Crystal record: Zr2Si4C5 (R-3m)

The starting structure is that of Al4Hf2C5 (R-3m), with Hf replaced by Zr and Al replaced by Si.

How was it computed?
We optimised the atoms and lattice with plane-wave rVV10 in the DFT code, keeping the symmetry.

Computing times, on virtual CPUs of a shared Intel Xeon (Granite Rapids) server
Method | k-points | One run
rVV10 | 12×12×12 | 2.3 min on 1 CPU
r2SCAN | 12×12×12 | 2.8 min on 2 CPUs
One run is the wall time to compute the 11-atom cell from scratch, at fixed geometry with those k-points, plus any analysis of its bands, orbitals and charges, which differs between methods.

A machine-learned potential finds that this structure, once disturbed, distorts and gains at least 163 meV per atom. The density of states is a broadened average over interpolated bands, and can be 20% or more from the value at the Fermi level itself. The formation energy's elemental references include diamond-cubic C. The geometry comes from the rVV10 functional, which tends to make lattice constants too large, by up to about 3%.

Where are the atoms?
The crystal is trigonal (R-3m). Its primitive cell in POSCAR format:
Zr2Si4C5
1.0
-1.5763 2.7302 0
1.5763 2.7302 0
1.5763 -0.9101 -15.554
C Si Zr
5 4 2
Direct
0.4672 0.2664 0.2009
0.5328 0.7336 0.7991
0 0 0
0.7548 0.1226 0.6322
0.2452 0.8774 0.3678
0.1639 0.9181 0.2458
0.6083 0.1958 0.4125
0.3917 0.8042 0.5875
0.8361 0.0819 0.7542
0.2763 0.3618 0.9145
0.7237 0.6382 0.0855

What does the calculation predict?
Property | rVV10
Formation energy (eV/atom) | −0.170
Volume per atom (Å³) | 12.17
Density of states within 0.4 eV of E_F (states/eV per atom) | 0.21

It has no band gap in rVV10.